Relaxed structures: MoN2

Hydrostatic pressure was applied to MoN2. The atoms and the lattice relaxed at each pressure.

MoN2 (P63/mmc), relaxed in WC (GPAW):
{"group": "P6_3/mmc", "cell": {"a": 2.893, "c": 7.703}, "sites": [["Mo", "2c", "1/3", "2/3", 0.25], ["N", "4e", 0, 0, 0.0891]]}

MoN2 (P63/mmc), at 2.5 GPa, relaxed in r2SCAN (VASP):
{"group": "P6_3/mmc", "cell": {"a": 2.907, "c": 7.715}, "sites": [["Mo", "2c", "1/3", "2/3", 0.25], ["N", "4e", 0, 0, 0.0893]]}

MoN2 (P63/mmc), at 2.5 GPa, relaxed in PBEsol (Quantum ESPRESSO):
{"group": "P6_3/mmc", "cell": {"a": 2.88, "c": 7.698}, "sites": [["Mo", "2c", "1/3", "2/3", 0.25], ["N", "4e", 0, 0, 0.0892]]}

MoN2 (P63/mmc), at 2.5 GPa, relaxed in WC (GPAW):
{"group": "P6_3/mmc", "cell": {"a": 2.884, "c": 7.693}, "sites": [["Mo", "2c", "1/3", "2/3", 0.25], ["N", "4e", 0, 0, 0.0891]]}

MoN2 (P63/mmc), at 5 GPa, relaxed in WC (GPAW):
{"group": "P6_3/mmc", "cell": {"a": 2.876, "c": 7.684}, "sites": [["Mo", "2c", "1/3", "2/3", 0.25], ["N", "4e", 0, 0, 0.089]]}

MoN2 (P63/mmc), at 7.5 GPa, relaxed in r2SCAN (VASP):
{"group": "P6_3/mmc", "cell": {"a": 2.89, "c": 7.696}, "sites": [["Mo", "2c", "1/3", "2/3", 0.25], ["N", "4e", 0, 0, 0.0892]]}

MoN2 (P63/mmc), at 7.5 GPa, relaxed in PBEsol (Quantum ESPRESSO):
{"group": "P6_3/mmc", "cell": {"a": 2.863, "c": 7.681}, "sites": [["Mo", "2c", "1/3", "2/3", 0.25], ["N", "4e", 0, 0, 0.0891]]}

MoN2 (P63/mmc), at 7.5 GPa, relaxed in WC (GPAW):
{"group": "P6_3/mmc", "cell": {"a": 2.868, "c": 7.675}, "sites": [["Mo", "2c", "1/3", "2/3", 0.25], ["N", "4e", 0, 0, 0.0889]]}

MoN2 (P63/mmc), at 10 GPa, relaxed in WC (GPAW):
{"group": "P6_3/mmc", "cell": {"a": 2.86, "c": 7.667}, "sites": [["Mo", "2c", "1/3", "2/3", 0.25], ["N", "4e", 0, 0, 0.0889]]}
